Relaxed structures: MnO

In MnO, every Mn atom was replaced by Ca or Co. Each began in the structure of MnO, and the atoms and the lattice relaxed within its symmetry.

CoO (R-3m), spin-polarized, relaxed in PBE (VASP) (doubtful: this method may have relaxed the cell to another structure than the given one):
{"group": "R-3m", "cell": {"a": 2.827, "c": 7.99}, "sites": [["Co", "3a", 0, 0, 0], ["O", "3b", 0, 0, 0.5]]}

CoO (R-3m), held on the lattice of MnO, spin-polarized, relaxed in PBE (VASP):
{"group": "R-3m", "cell": {"a": 3.183, "c": 7.454}, "sites": [["Co", "3a", 0, 0, 0], ["O", "3b", 0, 0, 0.5]]}
